Relaxed structures from a DFT study of interstitial Na in BN (P63/mmc)

They can include metastable forms and reference structures, such as a clean host or a free molecule. Learned potentials proposed many of the starting structures, and made any amorphous part.

A periodic cell (B48N48Na, charge +1), relaxed in r2SCAN+rVV10 with forces of up to 0.11 eV/Å left:
97
Lattice="3.7508 -6.4965 6.5286 -7.5016 0 6.5286 -5.001 -8.662 0" pbc="T T T"
N -2.501 -5.775 1.734
B -1.249 -5.052 1.68
N -3.75 -3.609 1.685
N -1.25 -3.607 1.727
B -2.502 -2.89 1.745
B -2.492 -7.214 1.798
N -5.001 -5.77 1.83
B -3.748 -5.049 1.753
B 0 -2.895 1.787
N -2.504 -1.444 1.817
N -6.252 -7.939 1.933
N -3.75 -7.94 1.935
N 0.001 -1.443 1.93
B -3.73 -9.395 1.975
B -5 -7.196 1.987
B -1.269 -0.732 1.982
N 1.246 -5.048 4.715
B -3.754 -12.266 4.831
N -2.5 -11.55 4.844
B -8.751 -7.94 4.831
N 0.001 -7.217 4.816
B -0.006 -5.774 4.811
B -6.25 -3.612 4.806
N -5.003 -2.885 4.83
B -4.996 -1.447 4.752
N -5 -11.55 4.932
B -7.505 -10.106 4.935
B -2.499 -10.105 4.923
N -8.757 -9.383 4.852
N -1.248 -9.384 4.906
B -1.25 -7.94 4.905
N -7.507 -7.217 4.925
B -7.503 -5.773 4.892
B -2.501 -5.773 4.946
N -3.752 -5.051 4.95
N -1.249 -5.052 4.909
N -6.253 -5.05 4.905
B -3.752 -3.609 4.915
B -1.252 -3.609 4.933
N -2.503 -2.886 4.941
B -5.003 -10.106 4.975
N -6.255 -9.383 4.975
N -3.75 -9.385 4.973
B -6.255 -7.938 4.975
B -3.749 -7.94 4.985
N -5.002 -7.218 4.982
N -2.498 -7.217 4.956
B -5.002 -5.773 4.955
Na 3.737 -6.497 6.527
N -6.25 -12.271 8.116
B -7.5 -11.548 8.12
B -5 -11.549 8.142
N -7.503 -10.104 8.141
N -5.001 -10.107 8.104
N -2.499 -10.107 8.15
B -6.251 -9.383 8.105
B -3.75 -9.385 8.1
N -6.254 -7.939 8.094
N -3.75 -7.94 8.071
N -1.247 -7.94 8.133
B -7.502 -7.216 8.144
B -5.003 -7.217 8.068
B -2.498 -7.218 8.081
N -7.504 -5.773 8.145
N -5.004 -5.772 8.081
N -2.499 -5.773 8.08
B -6.254 -5.05 8.13
B -1.248 -5.051 8.123
B -3.751 -5.05 8.079
N -3.752 -3.606 8.12
N -3.749 -12.273 8.228
B -8.746 -9.382 8.236
B -1.249 -9.384 8.164
N -8.754 -7.939 8.229
B -0.003 -7.217 8.229
N 0.004 -5.774 8.209
N -6.253 -3.605 8.209
B -4.999 -2.889 8.221
B -3.757 -13.71 8.309
B -2.502 -11.545 8.25
N -9.998 -10.107 8.331
B -7.485 -14.424 11.079
N -8.753 -13.712 11.124
B -3.752 -7.96 11.064
N -5.003 -7.216 11.112
N -2.5 -7.217 11.127
B -5.022 -5.761 11.072
N -6.249 -13.712 11.244
N -3.751 -9.387 11.224
B -6.261 -7.943 11.248
B -8.753 -12.261 11.269
B -6.252 -12.266 11.312
N -7.503 -11.549 11.328
B -5.005 -10.108 11.3
N -6.251 -9.381 11.315
N -5.003 -11.547 11.37
B -7.503 -10.104 11.371

A periodic cell (B100N100Na, charge +1), relaxed in r2SCAN+rVV10:
201
Lattice="12.5026 0 0 6.2513 10.8276 0 0 0 13.0573" pbc="T T T"
N 6.252 0.722 1.625
B 5.003 1.445 1.65
B 7.501 1.445 1.648
N 5.002 2.887 1.633
N 7.503 2.887 1.627
B 6.252 3.609 1.624
B 8.751 3.61 1.649
N 3.752 5.053 1.645
N 6.252 5.054 1.633
N 8.752 5.053 1.627
B 10.002 5.774 1.636
B 12.504 5.775 1.644
N 10.002 7.219 1.643
N 12.504 7.218 1.619
B 11.253 7.94 1.634
B 13.754 7.94 1.642
N 11.252 9.385 1.64
N 13.755 9.385 1.646
B 12.504 10.107 1.633
N 3.75 0.722 1.716
N 8.755 0.722 1.716
N 2.501 2.886 1.727
N 10.004 2.886 1.718
B 3.754 3.61 1.663
B 11.25 3.614 1.737
B 13.757 3.614 1.743
N 11.253 5.052 1.651
N 13.754 5.052 1.66
B 5.003 5.773 1.661
B 7.502 5.773 1.652
B 15.005 5.774 1.65
N 5.003 7.219 1.726
N 7.502 7.22 1.718
N 15.006 7.219 1.657
B 8.755 7.935 1.728
B 16.252 7.935 1.741
B 10.009 10.106 1.727
B 14.998 10.106 1.733
B 2.511 1.449 1.8
B 9.994 1.449 1.798
N 12.504 2.891 1.829
B 6.253 7.929 1.801
N 8.756 9.382 1.818
N 16.251 9.382 1.826
N 1.252 0.722 1.931
N 11.252 0.722 1.935
N 6.253 9.383 1.934
B 12.504 1.467 1.986
B 7.523 10.094 1.98
B 17.484 10.094 1.986
B 3.752 0.722 4.934
B 6.251 0.722 4.907
B 8.75 0.721 4.929
N 5.001 1.444 4.913
N 7.501 1.444 4.907
N 10.001 1.444 4.945
B 2.501 2.889 4.941
B 5.001 2.888 4.913
B 7.501 2.888 4.907
B 10.001 2.889 4.934
N 3.75 3.609 4.92
N 6.251 3.609 4.904
N 8.751 3.609 4.91
N 11.252 3.61 4.936
N 13.752 3.61 4.939
B 3.75 5.053 4.919
B 6.251 5.052 4.912
B 8.752 5.053 4.909
B 11.252 5.054 4.918
B 13.752 5.054 4.921
N 5 5.774 4.918
N 7.501 5.774 4.91
N 10.002 5.775 4.905
N 12.502 5.775 4.908
N 15.002 5.774 4.914
B 5 7.217 4.935
B 7.502 7.217 4.933
B 10.003 7.218 4.912
B 12.502 7.218 4.902
B 15.002 7.218 4.917
N 6.251 7.939 4.947
N 8.752 7.94 4.929
N 11.252 7.94 4.901
N 13.752 7.94 4.903
N 16.252 7.939 4.931
B 8.754 9.382 4.947
B 11.253 9.383 4.91
B 13.751 9.383 4.911
B 16.25 9.382 4.948
N 10.002 10.105 4.929
N 12.502 10.105 4.901
N 15.002 10.105 4.928
B 1.252 0.723 4.971
B 11.25 0.723 4.97
N 2.501 1.444 4.952
N 12.502 1.444 4.967
B 12.502 2.89 4.955
B 6.251 9.381 4.968
N 7.502 10.105 4.963
N 17.503 10.105 4.961
N 1.252 0.722 8.093
N 3.752 0.722 8.124
N 6.252 0.722 8.15
N 8.752 0.722 8.124
N 11.252 0.722 8.092
B 2.504 1.445 8.107
B 5.003 1.444 8.141
B 7.501 1.444 8.142
B 10 1.445 8.105
B 12.503 1.446 8.087
N 2.502 2.888 8.124
N 10.002 2.888 8.127
N 12.504 2.888 8.109
B 3.752 3.61 8.138
B 8.751 3.61 8.143
B 11.252 3.61 8.125
B 13.755 3.611 8.12
N 3.752 5.053 8.141
N 6.252 5.053 8.146
N 11.253 5.053 8.145
N 13.754 5.053 8.139
B 5.002 5.773 8.133
B 7.502 5.773 8.139
B 10.002 5.775 8.146
B 12.503 5.775 8.143
B 15.004 5.774 8.137
N 5.002 7.217 8.116
N 7.502 7.217 8.119
N 10.003 7.218 8.144
N 12.503 7.218 8.15
N 15.004 7.218 8.133
B 6.252 7.937 8.1
B 8.753 7.939 8.12
B 11.253 7.94 8.146
B 13.753 7.94 8.139
B 16.253 7.938 8.113
N 6.252 9.383 8.088
N 8.753 9.384 8.108
N 11.253 9.384 8.144
N 13.753 9.384 8.138
N 16.253 9.383 8.101
B 7.504 10.105 8.085
B 10.004 10.106 8.122
B 12.503 10.106 8.143
B 15.002 10.105 8.117
B 17.502 10.104 8.082
N 5.002 2.888 8.15
N 7.502 2.887 8.154
B 6.252 3.609 8.152
N 8.752 5.053 8.151
B 1.269 0.734 11.072
B 11.231 0.734 11.069
N 12.501 1.445 11.122
B 6.251 9.361 11.067
N 7.501 10.106 11.123
N 17.501 10.106 11.116
N 2.503 1.446 11.232
N 9.998 1.446 11.233
N 6.25 7.937 11.224
B 16.243 9.379 11.248
B 3.756 0.722 11.322
B 8.745 0.722 11.321
B 2.502 2.893 11.316
B 9.998 2.893 11.324
B 12.502 2.899 11.256
N 11.252 3.608 11.337
N 13.751 3.609 11.331
B 4.997 7.214 11.309
B 7.504 7.214 11.318
N 8.75 7.942 11.336
N 16.253 7.942 11.323
B 8.76 9.379 11.258
N 9.999 10.106 11.338
N 15.004 10.106 11.332
B 6.25 0.722 11.418
N 4.999 1.443 11.407
N 7.502 1.443 11.411
B 5 2.888 11.412
B 7.5 2.888 11.418
N 3.748 3.609 11.398
N 6.25 3.61 11.436
N 8.752 3.609 11.411
B 3.749 5.054 11.404
B 6.25 5.053 11.41
B 8.752 5.054 11.418
B 11.252 5.056 11.404
B 13.751 5.056 11.393
N 5 5.777 11.393
N 7.501 5.777 11.404
N 10.001 5.776 11.427
N 12.502 5.775 11.42
N 15.001 5.776 11.409
B 10.003 7.219 11.403
B 12.501 7.219 11.427
B 15 7.218 11.389
N 11.251 7.941 11.425
N 13.752 7.941 11.416
B 11.253 9.383 11.403
B 13.75 9.383 11.399
N 12.502 10.106 11.425
Na 18.741 10.826 13.055

A periodic cell (B48N48Na, net moment 1 μB), relaxed in HSE06:
97
Lattice="3.7508 -6.4965 6.5286 -7.5016 0 6.5286 -5.001 -8.662 0" pbc="T T T"
N -3.752 -3.608 1.604
B -2.501 -7.216 1.748
N -2.5 -5.774 1.683
B -3.749 -5.044 1.682
B -1.25 -5.044 1.659
N -1.246 -3.605 1.703
B -2.504 -2.875 1.664
N -2.509 -1.449 1.736
N -5 -5.76 1.755
B 0.007 -2.881 1.773
B -3.737 -9.402 1.921
N -6.249 -7.92 1.933
N -3.75 -7.94 1.876
B -5.011 -7.193 1.903
N 0.014 -1.452 1.954
B -1.291 -0.736 2.187
N 1.247 -5.045 4.723
N 0.002 -7.215 4.788
B -0.006 -5.771 4.797
B -6.245 -3.611 4.797
N -4.999 -2.883 4.827
B -4.989 -1.444 4.79
B -3.753 -12.262 4.855
N -2.498 -11.548 4.869
B -2.498 -10.101 4.929
N -8.751 -9.381 4.889
N -1.247 -9.38 4.888
B -8.745 -7.939 4.874
B -1.25 -7.936 4.88
N -2.496 -7.214 4.934
B -7.499 -5.774 4.894
B -4.998 -5.771 4.935
B -2.498 -5.77 4.917
N -6.25 -5.049 4.89
N -3.747 -5.047 4.917
N -1.247 -5.049 4.89
B -3.745 -3.603 4.894
B -1.248 -3.604 4.932
N -2.497 -2.882 4.939
N -4.997 -11.547 4.966
B -7.491 -10.098 4.968
B -5 -10.101 5.048
N -3.745 -9.38 5.002
B -6.248 -7.94 5.032
B -3.747 -7.936 4.983
N -7.501 -7.216 4.955
N -4.997 -7.213 4.996
N -6.245 -9.38 5.138
Na 3.45 -6.688 6.595
N -6.243 -12.27 8.14
B -7.493 -11.549 8.142
N -4.998 -10.102 8.124
N -2.5 -10.102 8.126
B -6.249 -9.382 8.118
B -3.747 -9.383 8.105
B -1.248 -9.381 8.111
N -6.251 -7.936 8.118
N -3.749 -7.937 8.088
N -1.248 -7.939 8.087
B -7.502 -7.214 8.149
B -5 -7.216 8.091
B -2.493 -7.219 8.08
N -7.5 -5.771 8.144
N -4.997 -5.771 8.098
N -2.494 -5.773 8.093
B -3.743 -5.051 8.098
B -1.237 -5.054 8.14
B -6.25 -5.048 8.133
N -3.744 -3.609 8.138
N -3.747 -12.266 8.207
B -4.994 -11.546 8.152
B -2.499 -11.541 8.21
N -7.498 -10.106 8.159
B -8.745 -9.383 8.224
N -8.752 -7.939 8.213
B 0.011 -7.227 8.175
N 0.008 -5.772 8.21
N -6.245 -3.607 8.197
B -4.994 -2.89 8.212
B -3.74 -13.709 8.293
N -9.989 -10.11 8.3
B -3.745 -7.958 11.08
N -5.003 -7.216 11.087
B -5.019 -5.757 11.095
B -7.487 -14.427 11.188
N -8.754 -13.715 11.204
N -3.748 -9.386 11.218
B -6.261 -7.943 11.226
N -2.501 -7.216 11.191
N -6.249 -13.713 11.318
B -8.753 -12.262 11.322
B -5.002 -10.108 11.285
N -6.25 -9.382 11.292
B -6.25 -12.267 11.351
N -7.502 -11.548 11.357
N -5 -11.547 11.367
B -7.502 -10.102 11.365

A periodic cell (B48N48Na, net moment 1 μB), relaxed in DD-RSH-CAM:
97
Lattice="3.7508 -6.4965 6.5286 -7.5016 0 6.5286 -5.001 -8.662 0" pbc="T T T"
N -3.753 -3.607 1.617
B -2.501 -7.216 1.741
N -4.999 -5.758 1.749
N -2.501 -5.774 1.687
B -3.749 -5.043 1.686
B -1.251 -5.043 1.667
N -1.247 -3.604 1.703
B -2.505 -2.874 1.666
N -2.509 -1.449 1.721
N -3.752 -7.942 1.848
B 0.008 -2.881 1.759
B -3.734 -9.404 1.893
N -6.246 -7.918 1.893
B -5.011 -7.192 1.878
N 0.019 -1.45 1.909
B -1.287 -0.736 2.175
N 1.247 -5.045 4.733
N 0.002 -7.215 4.791
B -0.005 -5.771 4.801
B -6.244 -3.611 4.803
N -4.999 -2.883 4.833
B -4.989 -1.444 4.798
B -3.753 -12.261 4.85
N -2.498 -11.547 4.862
B -2.499 -10.1 4.917
N -8.751 -9.381 4.888
N -1.246 -9.381 4.881
B -8.745 -7.94 4.87
B -1.25 -7.937 4.876
N -7.501 -7.216 4.944
N -2.495 -7.214 4.928
B -7.499 -5.774 4.888
B -4.997 -5.771 4.931
B -2.498 -5.77 4.915
N -6.249 -5.049 4.888
N -3.747 -5.047 4.918
N -1.247 -5.048 4.889
B -3.744 -3.604 4.896
B -1.248 -3.603 4.926
N -2.497 -2.882 4.937
N -4.997 -11.545 4.953
B -7.49 -10.098 4.963
B -5.001 -10.099 5.027
N -3.745 -9.38 4.985
B -6.248 -7.941 5.016
B -3.747 -7.936 4.971
N -4.997 -7.213 4.984
N -6.245 -9.379 5.125
Na 3.446 -6.687 6.594
N -6.243 -12.271 8.144
B -7.493 -11.551 8.147
N -4.999 -10.101 8.127
N -2.5 -10.102 8.134
B -6.249 -9.38 8.123
B -3.748 -9.383 8.114
B -1.248 -9.379 8.124
N -6.253 -7.935 8.127
N -3.751 -7.938 8.101
N -1.25 -7.937 8.102
B -5.002 -7.217 8.105
B -2.495 -7.22 8.096
N -4.997 -5.772 8.115
N -2.494 -5.775 8.108
B -3.743 -5.052 8.114
B -1.238 -5.055 8.148
B -6.249 -5.049 8.147
N -3.743 -3.61 8.148
N -3.749 -12.265 8.205
B -4.995 -11.544 8.153
B -2.501 -11.541 8.21
N -7.496 -10.107 8.161
B -8.742 -9.384 8.222
N -8.752 -7.94 8.213
B -7.505 -7.213 8.157
B 0.012 -7.227 8.175
N -7.501 -5.77 8.155
N 0.008 -5.772 8.208
N -6.244 -3.609 8.203
B -4.994 -2.891 8.215
B -3.739 -13.708 8.277
N -9.986 -10.111 8.29
B -3.746 -7.958 11.1
N -5.002 -7.216 11.116
B -5.019 -5.757 11.115
B -7.488 -14.428 11.203
N -8.755 -13.716 11.223
N -3.748 -9.386 11.23
B -6.262 -7.944 11.238
N -2.503 -7.216 11.215
N -6.25 -13.713 11.321
B -8.753 -12.262 11.323
B -6.25 -12.268 11.347
B -5.002 -10.108 11.289
N -6.25 -9.382 11.294
N -7.502 -11.549 11.352
N -5 -11.548 11.363
B -7.502 -10.103 11.36

A periodic cell (B48N48Na, charge +1), relaxed in HSE06:
97
Lattice="3.7508 -6.4965 6.5286 -7.5016 0 6.5286 -5.001 -8.662 0" pbc="T T T"
N -2.501 -5.776 1.733
B -1.249 -5.054 1.682
B -3.747 -5.05 1.748
N -3.748 -3.61 1.686
N -1.249 -3.609 1.726
B -2.501 -2.891 1.74
B -2.492 -7.214 1.791
N -5.001 -5.77 1.823
B 0.001 -2.897 1.778
N -2.503 -1.445 1.81
N -6.254 -7.938 1.924
N -3.751 -7.939 1.927
N 0 -1.445 1.922
B -3.731 -9.394 1.964
B -5.002 -7.195 1.975
B -1.269 -0.732 1.969
N 1.246 -5.051 4.724
B -3.753 -12.268 4.835
N -2.499 -11.552 4.845
B -8.749 -7.939 4.833
N 0.001 -7.217 4.82
B -0.007 -5.774 4.817
B -6.25 -3.611 4.811
N -5.003 -2.885 4.832
B -4.993 -1.448 4.758
N -4.999 -11.551 4.931
B -7.504 -10.107 4.932
B -2.499 -10.106 4.92
N -8.755 -9.382 4.853
N -1.25 -9.382 4.905
B -1.252 -7.939 4.903
N -7.504 -7.216 4.923
B -7.506 -5.772 4.891
B -2.502 -5.774 4.945
N -1.25 -5.053 4.91
N -6.256 -5.049 4.904
N -3.752 -5.05 4.949
B -3.751 -3.608 4.913
B -1.25 -3.61 4.932
N -2.501 -2.887 4.94
B -5 -10.107 4.972
N -6.253 -9.384 4.972
N -3.749 -9.384 4.969
B -6.254 -7.94 4.971
B -3.753 -7.938 4.982
N -5.004 -7.214 4.979
N -2.501 -7.218 4.955
B -5.004 -5.769 4.952
Na 3.741 -6.497 6.527
N -6.251 -12.269 8.116
B -7.502 -11.547 8.121
B -5.002 -11.546 8.143
N -7.505 -10.104 8.141
N -5.001 -10.104 8.105
B -6.252 -9.383 8.107
B -3.749 -9.386 8.102
N -6.253 -7.939 8.096
N -3.75 -7.94 8.075
N -1.245 -7.94 8.134
B -7.502 -7.217 8.146
B -5.002 -7.218 8.071
B -2.497 -7.219 8.084
N -7.503 -5.774 8.146
N -5.002 -5.772 8.084
N -2.498 -5.774 8.083
B -6.253 -5.052 8.132
B -3.749 -5.05 8.082
B -1.248 -5.049 8.125
N -3.753 -3.606 8.121
N -3.751 -12.27 8.225
B -2.503 -11.545 8.245
N -2.497 -10.107 8.15
B -8.748 -9.382 8.23
B -1.247 -9.384 8.165
N -8.754 -7.939 8.228
B -0.002 -7.217 8.226
N 0.003 -5.774 8.207
N -6.253 -3.607 8.208
B -4.999 -2.889 8.215
B -3.76 -13.707 8.302
N -10 -10.107 8.325
B -7.483 -14.425 11.09
N -8.752 -13.713 11.133
B -3.751 -7.961 11.081
N -5.003 -7.217 11.12
N -2.499 -7.218 11.135
B -5.022 -5.762 11.084
N -3.752 -9.386 11.231
N -6.249 -13.713 11.25
B -8.753 -12.261 11.274
B -6.251 -12.266 11.316
N -7.503 -11.549 11.329
B -5.006 -10.107 11.305
N -6.253 -9.381 11.317
B -6.262 -7.943 11.257
N -5.005 -11.546 11.369
B -7.506 -10.103 11.37

A periodic cell (B48N48Na, atomic moments summing to 0.4 μB), relaxed in HSE06:
97
Lattice="3.7508 -6.4965 6.5286 -7.5016 0 6.5286 -5.001 -8.662 0" pbc="T T T"
N -3.752 -3.608 1.601
N -2.5 -5.774 1.688
B -3.749 -5.044 1.684
B -1.25 -5.045 1.661
N -1.246 -3.606 1.708
B -2.504 -2.875 1.665
N -2.509 -1.449 1.741
B -2.501 -7.216 1.753
N -4.999 -5.76 1.761
B 0.006 -2.881 1.778
B -3.738 -9.402 1.93
N -6.25 -7.92 1.942
N -3.75 -7.94 1.883
B -5.012 -7.193 1.91
N 0.014 -1.452 1.964
B -1.292 -0.736 2.195
N 1.247 -5.045 4.719
N 0.002 -7.214 4.783
B -0.006 -5.771 4.795
B -6.245 -3.611 4.793
N -4.999 -2.883 4.822
B -4.99 -1.444 4.786
B -3.753 -12.263 4.857
N -2.498 -11.548 4.869
B -2.498 -10.101 4.932
N -8.752 -9.381 4.89
N -1.247 -9.38 4.889
B -8.745 -7.939 4.874
B -1.249 -7.936 4.88
N -2.495 -7.214 4.937
B -7.499 -5.774 4.895
B -4.998 -5.771 4.938
B -2.498 -5.77 4.92
N -6.25 -5.049 4.89
N -3.748 -5.047 4.92
N -1.247 -5.049 4.892
B -3.745 -3.603 4.895
B -1.248 -3.604 4.937
N -2.498 -2.882 4.944
N -4.997 -11.547 4.973
B -7.491 -10.098 4.972
N -3.745 -9.381 5.008
B -6.249 -7.94 5.038
B -3.747 -7.936 4.989
N -7.501 -7.216 4.959
N -4.997 -7.213 5.001
B -5 -10.101 5.056
N -6.245 -9.38 5.144
Na 3.449 -6.689 6.594
N -6.244 -12.27 8.138
B -7.493 -11.549 8.14
N -4.998 -10.103 8.121
N -2.499 -10.102 8.122
B -6.249 -9.382 8.116
B -3.747 -9.383 8.101
B -1.247 -9.381 8.105
N -6.25 -7.936 8.115
N -3.748 -7.937 8.081
N -1.247 -7.939 8.08
B -7.502 -7.215 8.149
B -4.999 -7.216 8.086
B -2.493 -7.219 8.073
N -7.5 -5.771 8.143
N -4.997 -5.771 8.092
N -2.493 -5.773 8.086
B -3.743 -5.05 8.092
B -1.237 -5.053 8.138
B -6.25 -5.048 8.131
N -3.744 -3.608 8.136
N -3.746 -12.266 8.21
B -4.994 -11.546 8.151
B -2.499 -11.54 8.211
N -7.498 -10.105 8.159
B -8.745 -9.383 8.227
N -8.751 -7.939 8.217
B 0.011 -7.226 8.174
N 0.008 -5.772 8.213
N -6.246 -3.607 8.199
B -4.994 -2.889 8.213
B -3.741 -13.709 8.299
N -9.99 -10.11 8.306
B -3.745 -7.958 11.071
N -5.003 -7.215 11.077
B -5.019 -5.756 11.088
B -7.487 -14.427 11.181
N -8.754 -13.714 11.198
N -3.748 -9.386 11.21
B -6.261 -7.943 11.218
N -2.501 -7.216 11.184
N -6.249 -13.712 11.312
B -8.753 -12.262 11.319
B -6.25 -12.267 11.347
B -5.002 -10.108 11.279
N -6.25 -9.381 11.286
N -7.502 -11.548 11.353
N -5 -11.547 11.364
B -7.502 -10.102 11.362

A periodic cell (B48N48Na, charge +1), relaxed in DD-RSH-CAM:
97
Lattice="3.7508 -6.4965 6.5286 -7.5016 0 6.5286 -5.001 -8.662 0" pbc="T T T"
N -2.501 -5.776 1.733
B -1.249 -5.054 1.685
B -3.747 -5.049 1.748
N -3.748 -3.61 1.689
N -1.25 -3.609 1.727
B -2.501 -2.891 1.742
B -2.492 -7.214 1.789
N -5.001 -5.769 1.819
B 0 -2.898 1.777
N -2.502 -1.445 1.807
N -6.254 -7.938 1.912
N -3.752 -7.939 1.916
N 0 -1.445 1.911
B -3.731 -9.394 1.953
B -5.002 -7.195 1.963
B -1.268 -0.731 1.958
N 1.246 -5.05 4.728
B -3.753 -12.267 4.833
N -2.499 -11.551 4.842
B -8.749 -7.939 4.83
N 0.001 -7.217 4.82
B -0.007 -5.774 4.817
B -6.251 -3.611 4.811
N -5.004 -2.885 4.833
B -4.992 -1.449 4.761
N -4.999 -11.55 4.924
B -7.504 -10.108 4.926
B -2.499 -10.106 4.913
N -8.755 -9.382 4.851
N -1.25 -9.382 4.899
B -1.252 -7.938 4.898
N -7.504 -7.216 4.915
N -2.501 -7.217 4.949
B -7.506 -5.772 4.885
B -5.004 -5.769 4.946
B -2.502 -5.773 4.94
N -1.25 -5.053 4.906
N -6.256 -5.049 4.901
N -3.752 -5.05 4.945
B -3.751 -3.608 4.91
B -1.251 -3.61 4.927
N -2.501 -2.887 4.934
B -5 -10.107 4.963
N -6.253 -9.384 4.961
N -3.749 -9.383 4.959
B -6.254 -7.94 4.961
B -3.753 -7.938 4.973
N -5.005 -7.214 4.97
Na 3.744 -6.499 6.528
N -6.251 -12.269 8.121
B -7.502 -11.547 8.126
B -5.002 -11.546 8.145
N -7.504 -10.104 8.145
N -5 -10.104 8.109
B -6.252 -9.384 8.112
B -3.749 -9.385 8.108
N -6.253 -7.94 8.102
N -3.75 -7.94 8.085
N -1.245 -7.939 8.141
B -5.002 -7.218 8.08
B -2.497 -7.219 8.094
N -5.002 -5.772 8.094
N -2.497 -5.774 8.094
B -6.253 -5.053 8.14
B -3.749 -5.051 8.092
B -1.248 -5.048 8.131
N -3.753 -3.607 8.129
N -3.75 -12.27 8.225
B -2.503 -11.544 8.244
N -2.497 -10.106 8.154
B -8.748 -9.382 8.231
B -1.247 -9.383 8.17
N -8.755 -7.939 8.229
B -7.502 -7.218 8.152
B -0.001 -7.216 8.229
N -7.504 -5.774 8.152
N 0.003 -5.774 8.209
N -6.253 -3.607 8.211
B -5 -2.89 8.217
B -3.76 -13.706 8.298
N -10 -10.107 8.322
B -7.483 -14.426 11.101
N -8.752 -13.713 11.144
B -3.751 -7.961 11.092
N -5.002 -7.217 11.132
N -2.499 -7.218 11.146
B -5.021 -5.762 11.096
N -3.752 -9.387 11.234
N -6.249 -13.713 11.253
B -8.752 -12.26 11.275
B -6.251 -12.266 11.314
N -7.502 -11.548 11.328
B -5.007 -10.107 11.304
N -6.253 -9.381 11.316
B -6.262 -7.943 11.26
N -5.005 -11.546 11.366
B -7.506 -10.103 11.367

A periodic cell (B48N48Na, atomic moments summing to 0.4 μB), relaxed in DD-RSH-CAM:
97
Lattice="3.7508 -6.4965 6.5286 -7.5016 0 6.5286 -5.001 -8.662 0" pbc="T T T"
N -3.753 -3.607 1.613
N -2.501 -5.774 1.69
B -3.749 -5.043 1.688
B -1.25 -5.044 1.665
N -1.247 -3.605 1.704
B -2.504 -2.873 1.665
N -2.509 -1.449 1.724
B -2.502 -7.216 1.75
N -5 -5.758 1.757
B 0.007 -2.881 1.767
B -3.736 -9.404 1.91
N -6.248 -7.918 1.913
N -3.751 -7.941 1.867
B -5.011 -7.193 1.895
N 0.017 -1.452 1.93
B -1.29 -0.737 2.193
N 1.247 -5.045 4.724
N 0.002 -7.215 4.784
B -0.006 -5.771 4.796
B -6.245 -3.611 4.798
N -4.999 -2.883 4.829
B -4.989 -1.444 4.792
B -3.753 -12.261 4.851
N -2.498 -11.547 4.864
B -2.498 -10.1 4.923
N -8.751 -9.381 4.89
N -1.246 -9.381 4.884
B -8.745 -7.94 4.871
B -1.25 -7.937 4.875
N -7.501 -7.216 4.949
N -2.495 -7.214 4.931
B -7.499 -5.774 4.889
B -4.997 -5.771 4.935
B -2.498 -5.77 4.917
N -6.249 -5.049 4.889
N -3.747 -5.047 4.921
N -1.247 -5.048 4.888
B -3.745 -3.603 4.898
B -1.248 -3.603 4.931
N -2.497 -2.881 4.942
N -4.997 -11.546 4.961
B -7.49 -10.098 4.971
B -5.001 -10.1 5.04
N -3.745 -9.38 4.995
B -6.249 -7.941 5.027
B -3.748 -7.936 4.979
N -4.998 -7.213 4.992
N -6.245 -9.379 5.141
Na 3.445 -6.688 6.599
N -6.243 -12.27 8.14
B -7.493 -11.55 8.145
N -4.998 -10.101 8.125
N -2.499 -10.101 8.129
B -6.249 -9.381 8.121
B -3.747 -9.383 8.108
B -1.248 -9.38 8.118
N -6.252 -7.935 8.123
N -3.75 -7.938 8.093
N -1.249 -7.938 8.095
B -5 -7.217 8.097
B -2.494 -7.219 8.087
N -4.997 -5.772 8.106
N -2.494 -5.774 8.1
B -3.743 -5.051 8.105
B -1.237 -5.053 8.143
B -6.25 -5.049 8.141
N -3.744 -3.609 8.144
N -3.748 -12.265 8.205
B -4.994 -11.545 8.151
B -2.5 -11.541 8.211
N -7.497 -10.107 8.163
B -8.743 -9.384 8.227
N -8.752 -7.939 8.217
B -7.504 -7.214 8.155
B 0.012 -7.226 8.174
N -7.501 -5.771 8.15
N 0.008 -5.772 8.209
N -6.245 -3.609 8.202
B -4.994 -2.891 8.216
B -3.74 -13.708 8.285
N -9.987 -10.111 8.3
B -3.745 -7.958 11.085
N -5.002 -7.216 11.098
B -5.019 -5.757 11.102
B -7.488 -14.427 11.19
N -8.755 -13.715 11.208
N -3.748 -9.386 11.217
B -6.261 -7.943 11.226
N -2.502 -7.216 11.198
N -6.249 -13.713 11.315
B -8.753 -12.262 11.318
B -6.25 -12.268 11.344
B -5.002 -10.109 11.282
N -6.249 -9.382 11.287
N -7.502 -11.548 11.35
N -5 -11.548 11.36
B -7.502 -10.102 11.359
